Relaxed structures: KNa2Sb

In KNa2Sb, every Sb atom was replaced by P, As or Bi. Each began in the structure of KNa2Sb, and the atoms and the lattice relaxed within its symmetry.

KNa2Sb (Fm-3m), relaxed in SCAN (GPAW):
{"group": "Fm-3m", "cell": {"a": 7.692}, "sites": [["K", "4b", 0, 0, 0.5], ["Na", "8c", 0.25, 0.25, 0.25], ["Sb", "4a", 0, 0, 0]]}

KNa2Sb (Fm-3m), relaxed in PBEsol+D3(BJ) (SIESTA):
{"group": "Fm-3m", "cell": {"a": 7.49}, "sites": [["K", "4b", 0, 0, 0.5], ["Na", "8c", 0.25, 0.25, 0.25], ["Sb", "4a", 0, 0, 0]]}

KNa2P (Fm-3m), relaxed in LDA (GPAW):
{"group": "Fm-3m", "cell": {"a": 7.023}, "sites": [["K", "4b", 0, 0, 0.5], ["Na", "8c", 0.25, 0.25, 0.25], ["P", "4a", 0, 0, 0]]}

KNa2P (Fm-3m), relaxed in SCAN (GPAW):
{"group": "Fm-3m", "cell": {"a": 7.153}, "sites": [["K", "4b", 0, 0, 0.5], ["Na", "8c", 0.25, 0.25, 0.25], ["P", "4a", 0, 0, 0]]}

KNa2P (Fm-3m), relaxed in PBEsol+D3(BJ) (SIESTA):
{"group": "Fm-3m", "cell": {"a": 6.992}, "sites": [["K", "4b", 0, 0, 0.5], ["Na", "8c", 0.25, 0.25, 0.25], ["P", "4a", 0, 0, 0]]}

KNa2As (Fm-3m), relaxed in LDA (GPAW):
{"group": "Fm-3m", "cell": {"a": 7.176}, "sites": [["As", "4a", 0, 0, 0], ["K", "4b", 0, 0, 0.5], ["Na", "8c", 0.25, 0.25, 0.25]]}

KNa2As (Fm-3m), relaxed in SCAN (GPAW):
{"group": "Fm-3m", "cell": {"a": 7.318}, "sites": [["As", "4a", 0, 0, 0], ["K", "4b", 0, 0, 0.5], ["Na", "8c", 0.25, 0.25, 0.25]]}

KNa2As (Fm-3m), relaxed in PBEsol+D3(BJ) (SIESTA):
{"group": "Fm-3m", "cell": {"a": 7.14}, "sites": [["As", "4a", 0, 0, 0], ["K", "4b", 0, 0, 0.5], ["Na", "8c", 0.25, 0.25, 0.25]]}

KNa2Bi (Fm-3m), relaxed in PBEsol (VASP):
{"group": "Fm-3m", "cell": {"a": 7.839}, "sites": [["Bi", "4a", 0, 0, 0], ["K", "4b", 0, 0, 0.5], ["Na", "8c", 0.25, 0.25, 0.25]]}

KNa2Bi (Fm-3m), relaxed in LDA (GPAW):
{"group": "Fm-3m", "cell": {"a": 7.662}, "sites": [["Bi", "4a", 0, 0, 0], ["K", "4b", 0, 0, 0.5], ["Na", "8c", 0.25, 0.25, 0.25]]}

KNa2Bi (Fm-3m), relaxed in SCAN (GPAW):
{"group": "Fm-3m", "cell": {"a": 7.85}, "sites": [["Bi", "4a", 0, 0, 0], ["K", "4b", 0, 0, 0.5], ["Na", "8c", 0.25, 0.25, 0.25]]}

KNa2Bi (Fm-3m), relaxed in PBEsol+D3(BJ) (SIESTA):
{"group": "Fm-3m", "cell": {"a": 7.628}, "sites": [["Bi", "4a", 0, 0, 0], ["K", "4b", 0, 0, 0.5], ["Na", "8c", 0.25, 0.25, 0.25]]}

KNa2Bi (Fm-3m), held on the lattice of KNa2Sb, relaxed in PBEsol (VASP):
{"group": "Fm-3m", "cell": {"a": 7.686}, "sites": [["Bi", "4a", 0, 0, 0], ["K", "4b", 0, 0, 0.5], ["Na", "8c", 0.25, 0.25, 0.25]]}

KNa2Bi (Fm-3m), held on the lattice of KNa2Sb, relaxed in LDA (GPAW):
{"group": "Fm-3m", "cell": {"a": 7.523}, "sites": [["Bi", "4a", 0, 0, 0], ["K", "4b", 0, 0, 0.5], ["Na", "8c", 0.25, 0.25, 0.25]]}

KNa2Bi (Fm-3m), held on the lattice of KNa2Sb, relaxed in SCAN (GPAW):
{"group": "Fm-3m", "cell": {"a": 7.692}, "sites": [["Bi", "4a", 0, 0, 0], ["K", "4b", 0, 0, 0.5], ["Na", "8c", 0.25, 0.25, 0.25]]}

KNa2Bi (Fm-3m), held on the lattice of KNa2Sb, relaxed in PBEsol+D3(BJ) (SIESTA):
{"group": "Fm-3m", "cell": {"a": 7.49}, "sites": [["Bi", "4a", 0, 0, 0], ["K", "4b", 0, 0, 0.5], ["Na", "8c", 0.25, 0.25, 0.25]]}
